Relaxed structures: MgY4Se7

In MgY4Se7, every Mg atom was replaced by Ca, Zn or Cd. Each began in the structure of MgY4Se7, and the atoms and the lattice relaxed within its symmetry.

MgY4Se7 (Cm), relaxed in r2SCAN (our DFT code):
{"group": "Cm", "cell": {"a": 13.152, "b": 3.961, "c": 12.038, "beta": 105.18}, "sites": [["Mg", "2a", 0.3876, 0.5, 0.5838], ["Se", "2a", 0.007, 0.5, 0.521], ["Se", "2a", 0.0335, 0, 0.7839], ["Se", "2a", 0.1568, 0.5, 0.0563], ["Se", "2a", 0.2468, 0.5, 0.3654], ["Se", "2a", 0.2699, 0, 0.6515], ["Se", "2a", 0.3351, 0, 0.9528], ["Se", "2a", 0.4613, 0.5, 0.222], ["Y", "2a", 0.1164, 0, 0.4374], ["Y", "2a", 0.189, 0.5, 0.7941], ["Y", "2a", 0.3023, 0, 0.1989], ["Y", "2a", 0.496, 0.5, 0.0006]]}

MgY4Se7 (Cm), relaxed in LDA (CP2K):
{"group": "Cm", "cell": {"a": 12.896, "b": 3.891, "c": 11.777, "beta": 105.52}, "sites": [["Mg", "2a", 0.3802, 0.5, 0.5815], ["Se", "2a", 0.0373, 0, 0.779], ["Se", "2a", 0.167, 0.5, 0.0604], ["Se", "2a", 0.2362, 0.5, 0.3637], ["Se", "2a", 0.2634, 0, 0.657], ["Se", "2a", 0.3429, 0, 0.9611], ["Se", "2a", 0.4683, 0.5, 0.2179], ["Se", "2a", 0.4747, 0, 0.4818], ["Y", "2a", 0.0063, 0, 0.9995], ["Y", "2a", 0.1102, 0, 0.4377], ["Y", "2a", 0.1998, 0.5, 0.8117], ["Y", "2a", 0.3152, 0, 0.2165]]}

CaY4Se7 (Cm), relaxed in r2SCAN (our DFT code):
{"group": "Cm", "cell": {"a": 13.391, "b": 3.991, "c": 12.222, "beta": 104.71}, "sites": [["Ca", "2a", 0.3836, 0.5, 0.5856], ["Se", "2a", 0.0441, 0, 0.7927], ["Se", "2a", 0.1638, 0.5, 0.0581], ["Se", "2a", 0.2355, 0.5, 0.3559], ["Se", "2a", 0.2525, 0, 0.655], ["Se", "2a", 0.3453, 0, 0.9582], ["Se", "2a", 0.4618, 0.5, 0.2183], ["Se", "2a", 0.4898, 0, 0.4875], ["Y", "2a", 0.0045, 0, 0.0048], ["Y", "2a", 0.1127, 0, 0.4307], ["Y", "2a", 0.1989, 0.5, 0.8153], ["Y", "2a", 0.3094, 0, 0.2055]]}

CaY4Se7 (Cm), relaxed in LDA (CP2K):
{"group": "Cm", "cell": {"a": 13.055, "b": 3.912, "c": 11.977, "beta": 105.32}, "sites": [["Ca", "2a", 0.3811, 0.5, 0.5847], ["Se", "2a", 0.0432, 0, 0.7905], ["Se", "2a", 0.1682, 0.5, 0.0603], ["Se", "2a", 0.2316, 0.5, 0.3548], ["Se", "2a", 0.2518, 0, 0.6573], ["Se", "2a", 0.346, 0, 0.9612], ["Se", "2a", 0.4657, 0.5, 0.217], ["Se", "2a", 0.4787, 0, 0.4751], ["Y", "2a", 0.0078, 0, 0.0043], ["Y", "2a", 0.1116, 0, 0.4311], ["Y", "2a", 0.2014, 0.5, 0.8181], ["Y", "2a", 0.3145, 0, 0.2132]]}

ZnY4Se7 (Cm), unstable to distortion according to a learned potential, relaxed in r2SCAN (our DFT code):
{"group": "Cm", "cell": {"a": 13.096, "b": 3.967, "c": 11.937, "beta": 106.25}, "sites": [["Se", "2a", 0.0306, 0, 0.7742], ["Se", "2a", 0.1611, 0.5, 0.0599], ["Se", "2a", 0.2471, 0.5, 0.3733], ["Se", "2a", 0.2695, 0, 0.6547], ["Se", "2a", 0.3375, 0, 0.9566], ["Se", "2a", 0.4657, 0.5, 0.2186], ["Se", "2a", 0.4877, 0, 0.5], ["Y", "2a", 0.0004, 0, 0.9974], ["Y", "2a", 0.1124, 0, 0.4403], ["Y", "2a", 0.1934, 0.5, 0.799], ["Y", "2a", 0.3117, 0, 0.2127], ["Zn", "2a", 0.3845, 0.5, 0.581]]}

ZnY4Se7 (Cm), unstable to distortion according to a learned potential, relaxed in LDA (CP2K):
{"group": "Cm", "cell": {"a": 12.809, "b": 3.889, "c": 11.653, "beta": 106.23}, "sites": [["Se", "2a", 0.0312, 0, 0.7707], ["Se", "2a", 0.1659, 0.5, 0.0607], ["Se", "2a", 0.242, 0.5, 0.3714], ["Se", "2a", 0.2702, 0, 0.6578], ["Se", "2a", 0.3399, 0, 0.9607], ["Se", "2a", 0.47, 0.5, 0.2176], ["Se", "2a", 0.4754, 0, 0.4877], ["Y", "2a", 0.0046, 0, 0.996], ["Y", "2a", 0.1096, 0, 0.4421], ["Y", "2a", 0.1972, 0.5, 0.8049], ["Y", "2a", 0.3163, 0, 0.2188], ["Zn", "2a", 0.3794, 0.5, 0.5793]]}

CdY4Se7 (Cm), relaxed in r2SCAN (our DFT code):
{"group": "Cm", "cell": {"a": 13.243, "b": 3.985, "c": 12.125, "beta": 105.48}, "sites": [["Cd", "2a", 0.3821, 0.5, 0.5855], ["Se", "2a", 0.0402, 0, 0.7841], ["Se", "2a", 0.166, 0.5, 0.0602], ["Se", "2a", 0.2368, 0.5, 0.3625], ["Se", "2a", 0.2563, 0, 0.6552], ["Se", "2a", 0.3455, 0, 0.9586], ["Se", "2a", 0.4655, 0.5, 0.217], ["Se", "2a", 0.4772, 0, 0.4784], ["Y", "2a", 0.0064, 0, 0.0018], ["Y", "2a", 0.1101, 0, 0.4343], ["Y", "2a", 0.2008, 0.5, 0.8144], ["Y", "2a", 0.3148, 0, 0.2157]]}

CdY4Se7 (Cm), relaxed in LDA (CP2K):
{"group": "Cm", "cell": {"a": 12.93, "b": 3.908, "c": 11.877, "beta": 105.64}, "sites": [["Cd", "2a", 0.3805, 0.5, 0.584], ["Se", "2a", 0.0388, 0, 0.783], ["Se", "2a", 0.1678, 0.5, 0.0611], ["Se", "2a", 0.2355, 0.5, 0.36], ["Se", "2a", 0.2563, 0, 0.6586], ["Se", "2a", 0.3446, 0, 0.962], ["Se", "2a", 0.4687, 0.5, 0.2172], ["Se", "2a", 0.4731, 0, 0.4725], ["Y", "2a", 0.0073, 0, 0.0015], ["Y", "2a", 0.1114, 0, 0.4357], ["Y", "2a", 0.2012, 0.5, 0.8159], ["Y", "2a", 0.3165, 0, 0.2163]]}

CdY4Se7 (Cm), held on the lattice of MgY4Se7, relaxed in PBEsol (our DFT code):
{"group": "Cm", "cell": {"a": 13.001, "b": 3.92, "c": 11.87, "beta": 105.36}, "sites": [["Cd", "2a", 0.3802, 0.5, 0.5836], ["Se", "2a", 0.039, 0, 0.7814], ["Se", "2a", 0.168, 0.5, 0.061], ["Se", "2a", 0.2353, 0.5, 0.3601], ["Se", "2a", 0.2578, 0, 0.6588], ["Se", "2a", 0.3448, 0, 0.9623], ["Se", "2a", 0.4685, 0.5, 0.2177], ["Se", "2a", 0.4719, 0, 0.4728], ["Y", "2a", 0.0075, 0, 0.0013], ["Y", "2a", 0.111, 0, 0.4365], ["Y", "2a", 0.2018, 0.5, 0.8162], ["Y", "2a", 0.3159, 0, 0.2159]]}

CdY4Se7 (Cm), held on the lattice of MgY4Se7, relaxed in r2SCAN (our DFT code):
{"group": "Cm", "cell": {"a": 13.153, "b": 3.961, "c": 12.037, "beta": 105.17}, "sites": [["Cd", "2a", 0.3818, 0.5, 0.5853], ["Se", "2a", 0.0395, 0, 0.7834], ["Se", "2a", 0.1661, 0.5, 0.0602], ["Se", "2a", 0.2367, 0.5, 0.3617], ["Se", "2a", 0.2568, 0, 0.6557], ["Se", "2a", 0.3452, 0, 0.959], ["Se", "2a", 0.4665, 0.5, 0.2176], ["Se", "2a", 0.4769, 0, 0.4789], ["Y", "2a", 0.0063, 0, 0.0017], ["Y", "2a", 0.1106, 0, 0.4349], ["Y", "2a", 0.2007, 0.5, 0.8146], ["Y", "2a", 0.3146, 0, 0.2148]]}

CdY4Se7 (Cm), held on the lattice of MgY4Se7, relaxed in LDA (CP2K):
{"group": "Cm", "cell": {"a": 12.896, "b": 3.891, "c": 11.777, "beta": 105.53}, "sites": [["Cd", "2a", 0.3799, 0.5, 0.5834], ["Se", "2a", 0.0386, 0, 0.7818], ["Se", "2a", 0.1678, 0.5, 0.0611], ["Se", "2a", 0.2351, 0.5, 0.3595], ["Se", "2a", 0.2572, 0, 0.6594], ["Se", "2a", 0.3445, 0, 0.9624], ["Se", "2a", 0.4692, 0.5, 0.2176], ["Se", "2a", 0.4727, 0, 0.4726], ["Y", "2a", 0.0073, 0, 0.0012], ["Y", "2a", 0.1116, 0, 0.4366], ["Y", "2a", 0.2012, 0.5, 0.8161], ["Y", "2a", 0.3166, 0, 0.216]]}
